Computed properties of InSb3Se6 (R3m)

InSb3Se6 was derived from InSb3Te6 (R3m; itself made from Sb2Te3 by substitution) by replacing Te by Se.

VASP relaxed the cell in PBE+D3(BJ), with PBE PAW potentials (Se, In_d, Sb), a 450 eV cutoff, Gaussian smearing of 0.1 eV.

Computing times, on virtual CPUs of a shared server
Method | k-points | One run
PBE+D3(BJ) (VASP) | 7×7×7 | 4.5 min on 2 CPUs
r2SCAN (VASP) | 7×7×7 | 5.6 min on 8 CPUs
One run is the wall time to compute the 10-atom cell from scratch, at fixed geometry with those k-points, plus any analysis of its bands, orbitals and charges, which differs between methods.

Trigonal, R3m (No. 160, hexagonal axes), with a = 4.019 Å, c = 55.607 Å
In 3a (0, 0, 0.7999)
Sb 3a (0, 0, 0.7003), 3a (0, 0, 0.1990), 3a (0, 0, 0.3000)
Se 3a (0, 0, 0.6050), 3a (0, 0, 0.8935), 3a (0, 0, 0.9997), 3a (0, 0, 0.1091), 3a (0, 0, 0.3949), 3a (0, 0, 0.4987)

In has 6 Se at 2.68 to 2.93 Å; Sb has 6 Se at 2.79 to 2.99 Å.

Method | Band gap (eV) | Formation energy (eV/atom) | Volume per atom (Å³)
PBE+D3(BJ) | 0.19 | −0.334 | 25.93

The PBE+D3(BJ) gap is so narrow that the bands may be crossed or inverted.